Relaxed structures: Lu4ScGaAl2O12

A uniaxial stress strained Lu4ScGaAl2O12 along [1-100]. Positive strain is tensile. The atoms and the rest of the lattice relaxed, so that the only stress is the imposed one.

Lu4ScGaAl2O12 (R3), -1.2% uniaxial strain along [1-100], relaxed in PBEsol:
20
Lattice="4.5503 -2.6705 0.0018 -0.0002 -5.3413 -0.0048 3.0248 -0.0084 -9.3714" pbc="T T T"
Lu 4.548 -2.682 -9.06
O 6.004 -6.803 -8.153
O 4.843 -4.57 -8.163
O 2.785 -1.994 -8.145
Lu 3.022 -5.357 -7.411
Al 6.066 -5.35 -6.819
O 4.559 -6.084 -5.873
O 6.182 -3.656 -5.869
O 2.894 -3.64 -5.873
Sc 4.538 -2.672 -5.065
Lu 3.036 -5.349 -4.335
O 1.272 -4.641 -3.437
O 4.506 -4.133 -3.443
O 3.315 -1.898 -3.439
Lu 1.507 -2.68 -2.707
Al 4.554 -2.672 -2.1
O 4.581 -6.276 -1.173
O 3.059 -3.504 -1.172
O 1.455 -0.899 -1.17
Ga 3.024 -5.34 -0.336

Lu4ScGaAl2O12 (R3), +1.2% uniaxial strain along [1-100], relaxed in PBEsol:
20
Lattice="4.6609 -2.6463 -0.0018 -0.0001 -5.2928 0.0043 3.1153 0.0077 -9.3079" pbc="T T T"
Lu 4.663 -2.634 -8.988
O 6.167 -6.735 -8.096
O 4.978 -4.516 -8.086
O 2.857 -1.966 -8.102
Lu 3.119 -5.277 -7.363
Al 6.215 -5.284 -6.766
O 4.672 -6.016 -5.826
O 2.971 -3.586 -5.825
O 6.355 -3.605 -5.828
Sc 4.673 -2.645 -5.033
Lu 3.104 -5.285 -4.288
O 1.298 -4.603 -3.418
O 4.624 -4.105 -3.413
O 3.406 -1.888 -3.416
Lu 1.563 -2.637 -2.701
Al 4.656 -2.646 -2.087
O 4.703 -6.226 -1.159
O 3.125 -3.476 -1.164
O 1.496 -0.891 -1.164
Ga 3.117 -5.295 -0.331

Lu4ScGaAl2O12 (R3), +2.4% uniaxial strain along [1-100], relaxed in PBEsol:
20
Lattice="4.7158 -2.6338 -0.0038 -0.0008 -5.269 0.0089 3.1606 0.0162 -9.278" pbc="T T T"
Lu 4.72 -2.609 -8.954
O 6.247 -6.699 -8.069
O 2.894 -1.951 -8.08
O 5.045 -4.487 -8.048
Lu 3.167 -5.236 -7.342
Al 6.289 -5.251 -6.742
O 4.728 -5.983 -5.804
O 3.008 -3.56 -5.801
O 6.44 -3.579 -5.807
Sc 4.741 -2.631 -5.019
Lu 3.137 -5.252 -4.266
O 1.311 -4.583 -3.409
O 4.682 -4.091 -3.398
O 3.452 -1.882 -3.405
Lu 1.59 -2.615 -2.701
Al 4.707 -2.632 -2.082
O 4.763 -6.202 -1.151
O 3.156 -3.463 -1.162
O 1.515 -0.888 -1.16
Ga 3.163 -5.272 -0.328

Lu4ScGaAl2O12 (R3), +2.4% uniaxial strain along [1-100], other dimensions held, relaxed in PBEsol:
20
Lattice="4.7162 -2.6591 0 0 -5.3182 0 3.1441 0 -9.3362" pbc="T T T"
Lu 4.71 -2.65 -9.011
O 6.236 -6.774 -8.125
O 5.031 -4.545 -8.109
O 2.882 -1.979 -8.132
Lu 3.151 -5.303 -7.389
Al 6.281 -5.312 -6.79
O 4.717 -6.053 -5.848
O 3.004 -3.608 -5.846
O 6.427 -3.624 -5.845
Sc 4.728 -2.662 -5.043
Lu 3.135 -5.311 -4.301
O 1.308 -4.626 -3.437
O 4.676 -4.133 -3.423
O 3.443 -1.903 -3.426
Lu 1.579 -2.65 -2.712
Al 4.706 -2.66 -2.095
O 4.764 -6.259 -1.162
O 3.154 -3.496 -1.17
O 1.514 -0.903 -1.169
Ga 3.159 -5.32 -0.33
